Relaxed structures: Ge5Si3

A uniaxial stress strained Ge5Si3 along [1-100]. Positive strain is tensile. The atoms and the rest of the lattice relaxed, so that the only stress is the imposed one.

Ge5Si3 (P3m1), -0.8% uniaxial strain along [1-100], relaxed in PBEsol (GPAW):
{"group": "Cm", "cell": {"a": 6.775, "b": 3.952, "c": 25.901, "beta": 90.0}, "sites": [["Ge", "2a", 0, 0, 0.7042], ["Ge", "2a", 0.0001, 0, 0.2042], ["Ge", "2a", 0.0001, 0, 0.9519], ["Ge", "2a", 0.1655, 0.5, 0.8275], ["Ge", "2a", 0.1655, 0.5, 0.3273], ["Ge", "2a", 0.1655, 0.5, 0.4227], ["Ge", "2a", 0.3345, 0, 0.6708], ["Ge", "2a", 0.3345, 0, 0.1709], ["Ge", "2a", 0.5, 0.5, 0.0468], ["Ge", "2a", 0.5, 0.5, 0.4559], ["Si", "2a", 0.0001, 0, 0.5486], ["Si", "2a", 0.1657, 0.5, 0.9211], ["Si", "2a", 0.3344, 0, 0.0775], ["Si", "2a", 0.3344, 0, 0.5772], ["Si", "2a", 0.4999, 0.5, 0.7966], ["Si", "2a", 0.4999, 0.5, 0.2967]]}

Ge5Si3 (P3m1), +0.8% uniaxial strain along [1-100], relaxed in PBEsol (GPAW):
{"group": "Cm", "cell": {"a": 6.884, "b": 3.935, "c": 25.846, "beta": 90.0}, "sites": [["Ge", "2a", 0, 0, 0.704], ["Ge", "2a", 0, 0, 0.4557], ["Ge", "2a", 0, 0, 0.2041], ["Ge", "2a", 0.0001, 0, 0.9518], ["Ge", "2a", 0.1677, 0.5, 0.671], ["Ge", "2a", 0.1678, 0.5, 0.171], ["Ge", "2a", 0.3323, 0, 0.8273], ["Ge", "2a", 0.3323, 0, 0.3272], ["Ge", "2a", 0.3323, 0, 0.4229], ["Ge", "2a", 0.5, 0.5, 0.047], ["Si", "2a", 0.0001, 0, 0.5488], ["Si", "2a", 0.1676, 0.5, 0.0774], ["Si", "2a", 0.1676, 0.5, 0.5771], ["Si", "2a", 0.3324, 0, 0.9212], ["Si", "2a", 0.4999, 0.5, 0.7967], ["Si", "2a", 0.4999, 0.5, 0.2968]]}

Ge5Si3 (P3m1), +1.6% uniaxial strain along [1-100], relaxed in PBEsol (GPAW):
{"group": "Cm", "cell": {"a": 6.939, "b": 3.927, "c": 25.818, "beta": 90.0}, "sites": [["Ge", "2a", 0, 0, 0.047], ["Ge", "2a", 0, 0, 0.4557], ["Ge", "2a", 0, 0, 0.7039], ["Ge", "2a", 0.0001, 0, 0.9517], ["Ge", "2a", 0.0001, 0, 0.204], ["Ge", "2a", 0.1687, 0.5, 0.671], ["Ge", "2a", 0.1688, 0.5, 0.1711], ["Ge", "2a", 0.3313, 0, 0.8273], ["Ge", "2a", 0.3313, 0, 0.3271], ["Ge", "2a", 0.3313, 0, 0.423], ["Si", "2a", 0.0003, 0, 0.5488], ["Si", "2a", 0.1685, 0.5, 0.0774], ["Si", "2a", 0.1686, 0.5, 0.577], ["Si", "2a", 0.3316, 0, 0.9213], ["Si", "2a", 0.4998, 0.5, 0.7968], ["Si", "2a", 0.4998, 0.5, 0.2969]]}

Ge5Si3 (P3m1), +1.6% uniaxial strain along [1-100], other dimensions held, relaxed in PBEsol (GPAW):
{"group": "Cm", "cell": {"a": 6.939, "b": 3.943, "c": 25.874, "beta": 90.0}, "sites": [["Ge", "2a", 0, 0, 0.953], ["Ge", "2a", 0, 0, 0.296], ["Ge", "2a", 0, 0, 0.5443], ["Ge", "2a", 0, 0, 0.796], ["Ge", "2a", 0.0001, 0, 0.0483], ["Ge", "2a", 0.1683, 0.5, 0.3289], ["Ge", "2a", 0.1683, 0.5, 0.8289], ["Ge", "2a", 0.3317, 0, 0.1727], ["Ge", "2a", 0.3317, 0, 0.6729], ["Ge", "2a", 0.3318, 0, 0.577], ["Si", "2a", 0.0002, 0, 0.4512], ["Si", "2a", 0.1681, 0.5, 0.9226], ["Si", "2a", 0.1682, 0.5, 0.4229], ["Si", "2a", 0.3319, 0, 0.0787], ["Si", "2a", 0.4998, 0.5, 0.2033], ["Si", "2a", 0.4998, 0.5, 0.7032]]}
